Crystal record: Pb4Cd3S3Se4 (Cm)

This crystal was built from Pb4Sn3S3Se4 (Cm; itself made from PbSe by substitution) by replacing Sn by Cd.

PBEsol: plane-wave DFT (GPAW), gave the structure
HSE06: hybrid DFT (VASP), at the PBEsol geometry
MACE-MPA-0: machine-learned potential, relaxed for itself
r2SCAN: meta-GGA DFT (VASP), at the PBEsol geometry

Computing times, on virtual CPUs of a shared Intel Xeon server
Method | k-points | One run
PBEsol (GPAW) | 5×5×3 | 3.4 min on 8 CPUs
r2SCAN (VASP) | 5×5×3 | not given
HSE06 (VASP) | 3×3×2 | not given
MACE-MPA-0 | n/a | under 1 s on 1 CPU
One run is the wall time to compute the 14-atom cell from scratch, at fixed geometry with those k-points, plus any analysis of its bands, orbitals and charges, which differs between methods. Semilocal runs correct the energies, forces and stresses of HSE06 (VASP) for a coarse k-mesh, and a single run's time leaves them out.

A machine-learned potential finds that this structure, once disturbed, distorts and gains at least 6 meV per atom. Spin-orbit coupling is left out of the properties listed below, though the crystal holds Pb. The formation energy's elemental references include the S8 molecule. The HSE06 k-mesh is coarse, which can put its gap about 0.1 eV off.

Method | Band gap (eV) | Formation energy (eV/atom) | Volume per atom (Å³)
PBEsol | 0.24 | −0.500 | 24.62
HSE06 | 0.88 | n/a | n/a
MACE-MPA-0 | n/a | −0.519 | 26.75
r2SCAN | 0.61 | n/a | n/a

At 0 K, MACE-MPA-0 finds it unstable, with imaginary vibration at the zone centre (down to 68i cm⁻¹).

The crystal is monoclinic (Cm). Its primitive cell in POSCAR format:
Pb4Cd3S3Se4
1.0
6.4437 -2.9444 -0.0763
6.4437 2.9444 -0.0763
-1.3945 0 9.1013
S Se Cd Pb
3 4 3 4
Direct
0.5145 0.5145 0.0033
0.06 0.06 0.7204
0.6549 0.6549 0.4263
0.358 0.358 0.5677
0.9104 0.9104 0.2775
0.1999 0.1999 0.139
0.803 0.803 0.8593
0.0035 0.0035 0.9919
0.7044 0.7044 0.1523
0.8579 0.8579 0.5703
0.5743 0.5743 0.7201
0.1373 0.1373 0.4334
0.2876 0.2876 0.8595
0.4344 0.4344 0.2789